Relaxed structures: NaRhSe2

In NaRhSe2, one Rh atom in 7 was replaced by Cr, Co or Ni. All runs used one cell of 28 atoms, in which the atoms and the lattice relaxed.

Cr substituting for Rh in NaRhSe2 (R-3m), 1 in 7, spin-polarized, relaxed in r2SCAN (VASP):
{"group": "R-3", "cell": {"a": 9.974, "c": 19.828}, "sites": [["Cr", "3b", 0, 0, 0.5], ["Na", "3a", 0, 0, 0], ["Na", "18f", 0.0479, 0.2386, 0.6676], ["Rh", "18f", 0.0478, 0.2381, 0.1669], ["Se", "6c", 0, 0, 0.2302], ["Se", "18f", 0.0476, 0.2397, 0.4336], ["Se", "18f", 0.0478, 0.2374, 0.8969]]}

Cr substituting for Rh in NaRhSe2 (R-3m), 1 in 7, spin-polarized, relaxed in PBEsol (GPAW):
{"group": "R-3", "cell": {"a": 9.953, "c": 19.755}, "sites": [["Cr", "3a", 0, 0, 0], ["Na", "3b", 0, 0, 0.5], ["Na", "18f", 0.0474, 0.8084, 0.1672], ["Rh", "18f", 0.0482, 0.8098, 0.667], ["Se", "6c", 0, 0, 0.271], ["Se", "18f", 0.047, 0.8083, 0.9352], ["Se", "18f", 0.048, 0.8106, 0.3954]]}

Co substituting for Rh in NaRhSe2 (R-3m), 1 in 7, relaxed in r2SCAN (VASP):
{"group": "R-3", "cell": {"a": 9.937, "c": 19.714}, "sites": [["Co", "3b", 0, 0, 0.5], ["Na", "3a", 0, 0, 0], ["Na", "18f", 0.0451, 0.2389, 0.6682], ["Rh", "18f", 0.0494, 0.2404, 0.1666], ["Se", "6c", 0, 0, 0.2306], ["Se", "18f", 0.0458, 0.2301, 0.4367], ["Se", "18f", 0.0477, 0.2383, 0.8976]]}

Co substituting for Rh in NaRhSe2 (R-3m), 1 in 7, relaxed in PBEsol (GPAW):
{"group": "R-3", "cell": {"a": 9.926, "c": 19.622}, "sites": [["Co", "3b", 0, 0, 0.5], ["Na", "3a", 0, 0, 0], ["Na", "18f", 0.0446, 0.239, 0.6689], ["Rh", "18f", 0.0496, 0.2408, 0.1664], ["Se", "6c", 0, 0, 0.2288], ["Se", "18f", 0.0457, 0.2284, 0.4386], ["Se", "18f", 0.0476, 0.2384, 0.8962]]}

Ni substituting for Rh in NaRhSe2 (R-3m), 1 in 7, spin-polarized, relaxed in r2SCAN (VASP):
{"group": "R-3", "cell": {"a": 9.972, "c": 19.711}, "sites": [["Na", "3b", 0, 0, 0.5], ["Na", "18f", 0.0473, 0.8093, 0.1674], ["Ni", "3a", 0, 0, 0], ["Rh", "18f", 0.0484, 0.8091, 0.6664], ["Se", "6c", 0, 0, 0.2698], ["Se", "18f", 0.0477, 0.8095, 0.3976], ["Se", "18f", 0.0479, 0.8114, 0.9359]]}

Ni substituting for Rh in NaRhSe2 (R-3m), 1 in 7, spin-polarized, relaxed in PBEsol (GPAW):
{"group": "R-3", "cell": {"a": 9.951, "c": 19.641}, "sites": [["Na", "3a", 0, 0, 0], ["Na", "18f", 0.0466, 0.2384, 0.6678], ["Ni", "3b", 0, 0, 0.5], ["Rh", "18f", 0.0489, 0.2398, 0.1664], ["Se", "6c", 0, 0, 0.2286], ["Se", "18f", 0.0473, 0.2337, 0.4379], ["Se", "18f", 0.0479, 0.2384, 0.8961]]}
